Relaxed structures: HfPtGe

One point defect at a time was put into HfPtGe: Ge vacancy; Hf-on-Pt antisite; Pt interstitial. The perfect cell has 24 atoms. Its lattice was held, and the atoms relaxed.

A neutral Ge vacancy in HfPtGe (Pnma), 24-atom cell, relaxed in r2SCAN:
23
Lattice="-6.6291 3.966 0 6.6291 3.966 0 0 3.966 -7.6635" pbc="T T T"
Pt 4.296 8.924 -7.133
Pt -2.375 8.924 -6.968
Ge 1.723 8.924 -6.758
Ge 1.561 4.958 -6.746
Hf -0.258 7.122 -6.209
Hf -0.258 10.725 -6.209
Hf 3.204 6.91 -5.258
Hf -3.425 6.971 -5.258
Ge -1.548 4.958 -4.695
Pt 0.962 8.924 -4.355
Pt 1.122 4.958 -4.331
Pt -1.062 2.777 -3.443
Pt -1.062 7.138 -3.443
Ge 1.629 2.968 -2.905
Ge 1.629 6.947 -2.905
Hf -3.127 4.958 -2.418
Hf 3.596 4.958 -2.427
Hf 0.174 0.992 -1.433
Hf 0.168 4.958 -1.443
Ge -1.686 3.01 -0.938
Ge -1.686 6.905 -0.938
Pt -4.276 2.995 -0.493
Pt 2.353 2.954 -0.493

A neutral Ge vacancy in HfPtGe (Pnma), 24-atom cell, relaxed in PBEsol:
23
Lattice="-6.5771 3.9486 0 6.5771 3.9486 0 0 3.9486 -7.635" pbc="T T T"
Pt 4.259 8.884 -7.129
Pt -2.362 8.884 -6.965
Ge 1.549 4.936 -6.716
Ge 1.712 8.884 -6.719
Hf -0.254 7.084 -6.183
Hf -0.254 10.685 -6.183
Hf -3.4 6.945 -5.236
Hf 3.177 6.875 -5.236
Ge -1.542 4.936 -4.691
Pt 1.083 4.936 -4.309
Pt 0.943 8.884 -4.326
Pt -1.039 2.781 -3.42
Pt -1.039 7.091 -3.42
Ge 1.62 2.956 -2.895
Ge 1.62 6.916 -2.895
Hf -3.1 4.936 -2.412
Hf 3.573 4.936 -2.439
Hf 0.178 0.987 -1.426
Hf 0.175 4.936 -1.436
Ge -1.672 2.998 -0.933
Ge -1.672 6.874 -0.933
Pt 2.331 2.942 -0.485
Pt -4.246 2.981 -0.485

A neutral Hf-on-Pt antisite in HfPtGe (Pnma), 24-atom cell, relaxed in r2SCAN:
24
Lattice="-6.6291 3.966 0 6.6291 3.966 0 0 3.966 -7.6635" pbc="T T T"
Hf -2.407 8.924 -7.267
Pt 4.31 8.924 -7.142
Ge 1.629 4.958 -6.655
Ge 1.718 8.924 -6.739
Hf -0.201 6.983 -6.244
Hf -0.201 10.864 -6.244
Hf 3.106 6.915 -5.168
Hf -3.523 6.966 -5.168
Ge -1.613 4.958 -4.78
Ge -1.626 8.924 -4.779
Pt 0.945 4.958 -4.269
Pt 1.008 8.924 -4.292
Pt -0.953 2.966 -3.374
Pt -0.953 6.949 -3.374
Ge 1.633 2.979 -2.868
Ge 1.633 6.936 -2.868
Hf -3.081 4.958 -2.539
Hf 3.487 4.958 -2.429
Hf 0.267 0.992 -1.406
Hf 0.116 4.958 -1.405
Ge -1.665 2.901 -1
Ge -1.665 7.014 -1
Pt -4.296 2.996 -0.476
Pt 2.333 2.953 -0.476

A neutral Hf-on-Pt antisite in HfPtGe (Pnma), 24-atom cell, relaxed in PBEsol:
24
Lattice="-6.5771 3.9486 0 6.5771 3.9486 0 0 3.9486 -7.635" pbc="T T T"
Hf -2.38 8.884 -7.233
Pt 4.268 8.884 -7.126
Ge 1.695 8.884 -6.71
Ge 1.614 4.936 -6.634
Hf -0.203 6.947 -6.222
Hf -0.203 10.822 -6.222
Hf -3.5 6.934 -5.154
Hf 3.077 6.886 -5.154
Ge -1.605 4.936 -4.766
Ge -1.613 8.884 -4.759
Pt 1.001 8.884 -4.273
Pt 0.94 4.936 -4.25
Pt -0.94 2.955 -3.369
Pt -0.94 6.917 -3.369
Ge 1.625 2.966 -2.853
Ge 1.625 6.906 -2.853
Hf -3.054 4.936 -2.522
Hf 3.467 4.936 -2.416
Hf 0.261 0.987 -1.405
Hf 0.119 4.936 -1.4
Ge -1.654 2.893 -0.999
Ge -1.654 6.978 -0.999
Pt 2.315 2.943 -0.465
Pt -4.262 2.98 -0.465

A neutral Pt interstitial in HfPtGe (Pnma), 24-atom cell, relaxed in r2SCAN:
25
Lattice="-6.6291 3.966 0 6.6291 3.966 0 0 3.966 -7.6635" pbc="T T T"
Pt 4.338 8.856 -7.117
Pt -2.291 8.991 -7.117
Ge 1.62 5.024 -6.764
Ge 1.62 8.857 -6.764
Hf -0.148 6.941 -6.193
Hf -0.196 10.907 -6.205
Hf -3.545 6.941 -5.794
Hf 3.215 6.941 -5.261
Ge -1.633 4.999 -4.688
Ge -1.633 8.882 -4.688
Pt 1.025 4.894 -4.373
Pt 1.025 8.987 -4.373
Pt -3.1 6.941 -3.429
Pt -1.059 2.975 -3.294
Pt -0.591 6.941 -3.326
Ge 1.725 6.941 -3.025
Ge 1.337 2.975 -2.716
Hf -3.133 4.708 -2.242
Hf 3.496 5.207 -2.242
Hf 0.166 0.977 -1.365
Hf 0.166 4.972 -1.365
Ge -1.637 6.941 -0.977
Ge -1.61 2.975 -0.776
Pt 2.054 6.941 -0.558
Pt 2.45 2.975 -0.446

A neutral Pt interstitial in HfPtGe (Pnma), 24-atom cell, relaxed in PBEsol:
25
Lattice="-6.5771 3.9486 0 6.5771 3.9486 0 0 3.9486 -7.635" pbc="T T T"
Pt 4.318 8.797 -7.094
Pt -2.259 8.972 -7.094
Ge 1.62 5 -6.734
Ge 1.62 8.821 -6.734
Hf -0.136 6.91 -6.176
Hf -0.189 10.859 -6.185
Hf -3.482 6.91 -5.791
Hf 3.176 6.91 -5.238
Ge -1.612 4.979 -4.673
Ge -1.612 8.841 -4.673
Pt 1.046 4.866 -4.339
Pt 1.046 8.954 -4.339
Pt -3.12 6.91 -3.411
Pt -0.606 6.91 -3.352
Pt -1.074 2.961 -3.295
Ge 1.703 6.91 -3.004
Ge 1.282 2.961 -2.687
Hf -3.102 4.681 -2.229
Hf 3.475 5.19 -2.229
Hf 0.159 0.97 -1.349
Hf 0.159 4.953 -1.349
Ge -1.626 6.91 -1
Ge -1.611 2.961 -0.765
Pt 2.028 6.91 -0.552
Pt 2.43 2.961 -0.455
